Relaxed structures: ZnInPO

Superlattices of ZnInPO and ZnGaPO were built with (001) interfaces. Each has n planes of In and then n of Ga, and n was varied. Indices refer to the conventional cell of the ordered crystal (Pmc21). Each stands free: its atoms and lattice relaxed, so the two kinds of layer share one in-plane lattice. The two pure crystals are given unstrained, in the same structure.

Zn2InGaP2O2 (Pm), 1 + 1 superlattice, unstable to distortion according to a learned potential, relaxed in PBEsol (VASP):
{"group": "Pm", "cell": {"a": 5.839, "b": 3.755, "c": 6.055, "beta": 90.85}, "sites": [["Ga", "1b", 0.5164, 0.5, 0.6899], ["In", "1b", 0.0271, 0.5, 0.3135], ["O", "1a", 0.1171, 0, 0.1569], ["O", "1a", 0.6085, 0, 0.8243], ["P", "1b", 0.1214, 0.5, 0.7149], ["P", "1b", 0.5989, 0.5, 0.3131], ["Zn", "1a", 0.4664, 0, 0.1343], ["Zn", "1a", 0.9565, 0, 0.853]]}

Zn2InGaP2O2 (Pm), 2 + 2 superlattice, relaxed in r2SCAN (VASP):
{"group": "Pm", "cell": {"a": 6.052, "b": 3.758, "c": 11.77, "beta": 90.03}, "sites": [["Ga", "1b", 0.3196, 0.5, 0.2455], ["Ga", "1b", 0.6813, 0.5, 0.4899], ["In", "1b", 0.3082, 0.5, 0.7361], ["In", "1b", 0.6923, 0.5, 0.9907], ["O", "1a", 0.1582, 0, 0.6851], ["O", "1a", 0.1795, 0, 0.2012], ["O", "1a", 0.8186, 0, 0.4476], ["O", "1a", 0.8429, 0, 0.9378], ["P", "1b", 0.2908, 0.5, 0.9474], ["P", "1b", 0.3059, 0.5, 0.4418], ["P", "1b", 0.6958, 0.5, 0.2021], ["P", "1b", 0.7068, 0.5, 0.6861], ["Zn", "1a", 0.1339, 0, 0.5122], ["Zn", "1a", 0.1474, 0, 0.0262], ["Zn", "1a", 0.856, 0, 0.7645], ["Zn", "1a", 0.8626, 0, 0.2735]]}

Zn2InGaP2O2 (Pm), 2 + 2 superlattice, relaxed in PBEsol (VASP):
{"group": "Pm", "cell": {"a": 6.047, "b": 3.751, "c": 11.714, "beta": 90.03}, "sites": [["Ga", "1b", 0.3139, 0.5, 0.2446], ["Ga", "1b", 0.6844, 0.5, 0.488], ["In", "1b", 0.3101, 0.5, 0.7351], ["In", "1b", 0.6933, 0.5, 0.9904], ["O", "1a", 0.1579, 0, 0.6852], ["O", "1a", 0.1751, 0, 0.2015], ["O", "1a", 0.8202, 0, 0.4472], ["O", "1a", 0.8463, 0, 0.9386], ["P", "1b", 0.2915, 0.5, 0.9475], ["P", "1b", 0.3063, 0.5, 0.4425], ["P", "1b", 0.6921, 0.5, 0.2028], ["P", "1b", 0.7091, 0.5, 0.6862], ["Zn", "1a", 0.1333, 0, 0.5124], ["Zn", "1a", 0.1476, 0, 0.0272], ["Zn", "1a", 0.8584, 0, 0.7655], ["Zn", "1a", 0.8606, 0, 0.273]]}

ZnGaPO (Pmc21), relaxed in PBEsol (VASP):
{"group": "Pmc2_1", "cell": {"a": 3.594, "b": 5.95, "c": 5.814}, "sites": [["Ga", "2b", 0.5, 0.3133, 0.4807], ["O", "2a", 0, 0.1724, 0.3923], ["P", "2b", 0.5, 0.3114, 0.8777], ["Zn", "2a", 0, 0.1416, 0.0432]]}
